Relaxed structures: SnSi9

A uniaxial stress strained SnSi9 along [001]. Positive strain is tensile. The atoms and the rest of the lattice relaxed, so that the only stress is the imposed one.

SnSi9 (I-4m2), -1% uniaxial strain along [001], relaxed in PBEsol (VASP):
{"group": "I-4m2", "cell": {"a": 3.929, "c": 27.474}, "sites": [["Si", "2c", 0, 0.5, 0.25], ["Si", "4e", 0, 0, 0.1055], ["Si", "4e", 0, 0, 0.2982], ["Si", "4f", 0, 0.5, 0.0581], ["Si", "4f", 0, 0.5, 0.6537], ["Sn", "2b", 0, 0, 0.5]]}

SnSi9 (I-4m2), -0.5% uniaxial strain along [001], relaxed in PBEsol (VASP):
{"group": "I-4m2", "cell": {"a": 3.923, "c": 27.612}, "sites": [["Si", "2c", 0, 0.5, 0.25], ["Si", "4e", 0, 0, 0.1055], ["Si", "4e", 0, 0, 0.2982], ["Si", "4f", 0, 0.5, 0.0581], ["Si", "4f", 0, 0.5, 0.6537], ["Sn", "2b", 0, 0, 0.5]]}

SnSi9 (I-4m2), +0.5% uniaxial strain along [001], relaxed in PBEsol (VASP):
{"group": "I-4m2", "cell": {"a": 3.912, "c": 27.89}, "sites": [["Si", "2c", 0, 0.5, 0.25], ["Si", "4e", 0, 0, 0.1055], ["Si", "4e", 0, 0, 0.2982], ["Si", "4f", 0, 0.5, 0.058], ["Si", "4f", 0, 0.5, 0.6537], ["Sn", "2b", 0, 0, 0.5]]}

SnSi9 (I-4m2), +1% uniaxial strain along [001], relaxed in PBEsol (VASP):
{"group": "I-4m2", "cell": {"a": 3.907, "c": 28.029}, "sites": [["Si", "2c", 0, 0.5, 0.25], ["Si", "4e", 0, 0, 0.1054], ["Si", "4e", 0, 0, 0.2982], ["Si", "4f", 0, 0.5, 0.058], ["Si", "4f", 0, 0.5, 0.6537], ["Sn", "2b", 0, 0, 0.5]]}

SnSi9 (I-4m2), +1% uniaxial strain along [001], other dimensions held, relaxed in PBEsol (VASP):
{"group": "I-4m2", "cell": {"a": 3.918, "c": 28.029}, "sites": [["Si", "2c", 0, 0.5, 0.25], ["Si", "4e", 0, 0, 0.1054], ["Si", "4e", 0, 0, 0.2982], ["Si", "4f", 0, 0.5, 0.058], ["Si", "4f", 0, 0.5, 0.6537], ["Sn", "2b", 0, 0, 0.5]]}
